TiTaNbRu9 (P4mm)

This crystal was derived from TiTaNbCo9 (P4mm; itself made from TaCo3 by substitution) by replacing Co by Ru.

PBE: plane-wave DFT (VASP), gave the structure
MACE-MPA-0: machine-learned potential, relaxed for itself

Computing times, on virtual CPUs of a shared server
Method | k-points | One run
PBE (VASP) | 9×9×3 | 2.2 min on 4 CPUs
r2SCAN (VASP) | 9×9×3 | 2.7 min on 16 CPUs
MACE-MPA-0 | n/a | under 1 s on 1 CPU
One run is the wall time to compute the 12-atom cell from scratch, at fixed geometry with those k-points, plus any analysis of its bands, orbitals and charges, which differs between methods.

The density of states is a broadened average over interpolated bands, and can be 20% or more from the value at the Fermi level itself.

The crystal is tetragonal (P4mm). Its primitive cell in fractional coordinates:
a, b, c = 3.886, 3.886, 11.609 Å; α, β, γ = 90°, 90°, 90°
Ti 0 0 0.3337
Ru 0 0.5 0.1699
Ru 0.5 0.5 0.001
Ru 0.5 0 0.1699
Ru 0 0.5 0.4968
Ru 0.5 0.5 0.3327
Ru 0.5 0 0.4968
Ru 0 0.5 0.8335
Ru 0.5 0.5 0.6658
Ru 0.5 0 0.8335
Nb 0 0 0.0012
Ta 0 0 0.6653

At 0 K, MACE-MPA-0 finds it unstable, with imaginary vibration in a supercell of 48 atoms (down to 39i cm⁻¹).

Property | Method and value
Formation energy (eV/atom) | PBE gives −0.164, MACE-MPA-0 gives −0.164
Volume per atom (Å³) | PBE gives 14.61, MACE-MPA-0 gives 14.79
Bulk modulus (GPa) | MACE-MPA-0 gives 246
Density of states within 0.4 eV of E_F (states/eV per atom) | PBE gives 1.21

It has no band gap in PBE, and the states at the Fermi level are mainly Ru d.